Relaxed structures: Pd

The crystal structure of Pd was changed from fcc to R-3m or P63/mmc. The composition was held, and the atoms and the lattice relaxed within each structure's symmetry.

Pd (Fm-3m), relaxed in BEEF-vdW (VASP):
{"group": "Fm-3m", "cell": {"a": 3.981}, "sites": [["Pd", "4a", 0, 0, 0]]}

Pd (R-3m), relaxed in AM05 (SIESTA):
{"group": "R-3m", "cell": {"a": 2.728, "c": 20.188}, "sites": [["Pd", "3a", 0, 0, 0], ["Pd", "6c", 0, 0, 0.2224]]}

Pd (P63/mmc), relaxed in BEEF-vdW (VASP):
{"group": "P6_3/mmc", "cell": {"a": 2.808, "c": 9.249}, "sites": [["Pd", "2a", 0, 0, 0], ["Pd", "2c", "1/3", "2/3", 0.25]]}

Pd (P63/mmc), relaxed in LDA (VASP):
{"group": "P6_3/mmc", "cell": {"a": 2.709, "c": 8.947}, "sites": [["Pd", "2a", 0, 0, 0], ["Pd", "2c", "1/3", "2/3", 0.25]]}
